Hexagonal LaZrSi3 from first principles

LaZrSi3 was modelled from LaTaSi3 (P63/mmc) by replacing Ta by Zr.

Method
Our DFT code relaxed the cell in r2SCAN, with our DFT code's soft PAW datasets, plane waves to 500 eV, Gaussian smearing of 0.1 eV. A copy was also relaxed with PBEsol (our DFT code) and the machine-learned potential PET-OMAD-S.

Computing times, on virtual CPUs of a shared AMD EPYC server
Method | k-points | One run
r2SCAN (our DFT code) | 6×6×5 | 31 s on 1 CPU
PBEsol (our DFT code) | 6×6×5 | 21 s on 1 CPU
TPSS (Quantum ESPRESSO) | 6×6×5 | not given
v2-sregTM (VASP) | 6×6×5 | not given
HSE06 (our DFT code) | 6×6×5 | 50 s on 4 CPUs
PET-OMAD-S | n/a | under 1 s on 1 CPU
One run is the wall time to compute the 10-atom cell from scratch, at fixed geometry with those k-points, plus any analysis of its bands, orbitals and charges, which differs between methods.

The resistivity is only the part that phonons cause in a perfect, ordered crystal, by the Boltzmann equation with harmonic phonons and no thermal expansion. In tests, half of 74 compounds measured 1.1 to 2 times r2SCAN's value, or 1.2 to 2.1 times PBEsol's, in part from their defects. A quarter measured more, carbides often several times as much, and a few about a third less than was computed. The mean over directions is the inverse of the mean conductivity, and is near a polycrystal's value. The density of states is a broadened average over interpolated bands, and can be 20% or more from the value at the Fermi level itself.

Properties
Property | Method and value
Formation energy (eV/atom) | r2SCAN gives −0.748, PBEsol gives −0.751, PET-OMAD-S gives −0.684
Volume per atom (Å³) | r2SCAN gives 21.22, PBEsol gives 20.52, PET-OMAD-S gives 20.32
Resistivity from phonons at 300 K (mean over directions), in μΩ cm | r2SCAN gives 24.6, PBEsol gives 25.6
Bulk modulus (GPa) | PBEsol gives 105, PET-OMAD-S gives 99
Density of states at E_F (states/eV per atom) | r2SCAN gives 0.23, PBEsol gives 0.25
Shear modulus (GPa) | PBEsol gives 69, PET-OMAD-S gives 53

It has no band gap in r2SCAN, and the states at the Fermi level are mainly Zr d and Si p. It has none in HSE06 either.

Stability
At 0 K, r2SCAN finds no imaginary vibration in a supercell of 80 atoms.

Structure
Hexagonal, P63/mmc (No. 194), with a = 6.314 Å, c = 6.145 Å
Si 6h (0.2069, 0.4139, 1/4)
La 2d (2/3, 1/3, 1/4)
Zr 2a (0, 0, 0)